Computed properties of Ti3Fe3Ir3InGa2 (Imm2)

This crystal was built from TiFeIrGa (F-43m) by replacing 33.3% of the Ga by In in an ordered pattern.

Method
The DFT code relaxed the cell in r2SCAN, with the DFT code's soft PAW datasets, plane waves to 500 eV, Gaussian smearing of 0.1 eV. A copy was also relaxed with the hybrid HSE06 and PBEsol.

Computing times, on virtual CPUs of a shared AMD EPYC server
Method | k-points | One run
r2SCAN | 8×8×8 | 3.5 min on 1 CPU
PBEsol | 8×8×8 | 2.1 min on 1 CPU
r2SCAN+rVV10 | 8×8×8 | 85 s on 2 CPUs
HSE06 | 8×8×8 | 1.7 min on 16 CPUs
One run is the wall time to compute the 12-atom cell from scratch, at fixed geometry with those k-points, plus any analysis of its bands, orbitals and charges, which differs between methods.

The properties listed below are for a state with no moment on Fe. Spin-orbit coupling is left out of the properties listed below, though the crystal holds Ir. The density of states is a broadened average over interpolated bands, and can be 20% or more from the value at the Fermi level itself.

Structure
The crystal is orthorhombic (Imm2). Its primitive cell in extended XYZ format, in Å:
12
Lattice="0 -3.0142 3.0142 -6.0445 0 0 -3.0222 -3.0124 -6.0266" pbc="T T T"
Ti -3.032 -6.024 -3.009
Ti -6.054 -3.016 -3.016
Ti -3.01 -3.014 0.001
Fe -7.523 -4.487 -4.487
Fe -4.501 -4.553 -1.538
Fe -1.576 -1.506 -1.506
In -6.046 -3.014 0.001
Ga -6.043 -6.02 -3.005
Ga -3.021 -3.02 -3.02
Ir -7.593 -4.557 -1.543
Ir -4.454 -1.506 -1.506
Ir -4.571 -4.482 -4.482

Stability
At 0 K, r2SCAN finds no imaginary vibration at the zone centre. Its r2SCAN energy of mixing from TiFeIrGa and TiFeIrIn in the F-43m structure is +10 meV/atom.

Properties
Property | r2SCAN | HSE06 | PBEsol
Band gap (eV) | 0.15 | 1.22 | 0.00
Formation energy (eV/atom) | −0.499 | −0.486 | −0.556
Volume per atom (Å³) | 13.72 | 13.69 | 13.52
Bulk modulus (GPa) | n/a | n/a | 227
Density of states within 0.4 eV of E_F (states/eV per atom) | n/a | n/a | 0.40